Relaxed structures: Bi2Pd

Films of Bi2Pd with (100) faces were cut to different thicknesses. Each has the bulk's composition, and bare surfaces. The in-plane lattice was held at the bulk's, and all atoms relaxed.

Bi2Pd (I4/mmm), relaxed in PBE (VASP):
{"group": "I4/mmm", "cell": {"a": 3.417, "c": 13.099}, "sites": [["Bi", "4e", 0, 0, 0.3644], ["Pd", "2a", 0, 0, 0]]}

The (100) surface of Bi2Pd (I4/mmm), 5.0 Å film, relaxed in PBE (VASP):
9
Lattice="13.1024 0 0 0 3.4169 0 0 0 16.3651" pbc="T T F"
Bi 1.872 1.708 6.687
Pd 6.551 1.708 6.727
Bi 11.23 1.708 6.687
Pd 0 0 8.183
Bi 4.82 0 8.183
Bi 8.282 0 8.183
Pd 6.551 1.708 9.638
Bi 1.872 1.708 9.679
Bi 11.23 1.708 9.679

The (100) surface of Bi2Pd (I4/mmm), 6.7 Å film, relaxed in PBE (VASP):
12
Lattice="13.1024 0 0 0 3.4169 0 0 0 18.0476" pbc="T T F"
Pd 6.551 1.708 6.484
Bi 1.651 1.708 6.982
Bi 11.452 1.708 6.982
Bi 4.709 0 7.688
Bi 8.394 0 7.688
Pd 0 0 8.602
Pd 6.551 1.708 9.446
Bi 1.843 1.708 10.359
Bi 11.26 1.708 10.359
Bi 4.9 0 11.065
Bi 8.202 0 11.065
Pd 0 0 11.564

The (100) surface of Bi2Pd (I4/mmm), 8.4 Å film, relaxed in PBE (VASP):
15
Lattice="13.1024 0 0 0 3.4169 0 0 0 19.7301" pbc="T T F"
Bi 1.529 1.708 6.502
Bi 11.573 1.708 6.502
Pd 6.551 1.708 6.787
Bi 4.795 0 8.082
Bi 8.307 0 8.082
Pd 0 0 8.395
Bi 1.928 1.708 9.865
Pd 6.551 1.708 9.865
Bi 11.175 1.708 9.865
Pd 0 0 11.335
Bi 4.795 0 11.648
Bi 8.307 0 11.648
Pd 6.551 1.708 12.943
Bi 1.529 1.708 13.228
Bi 11.573 1.708 13.228
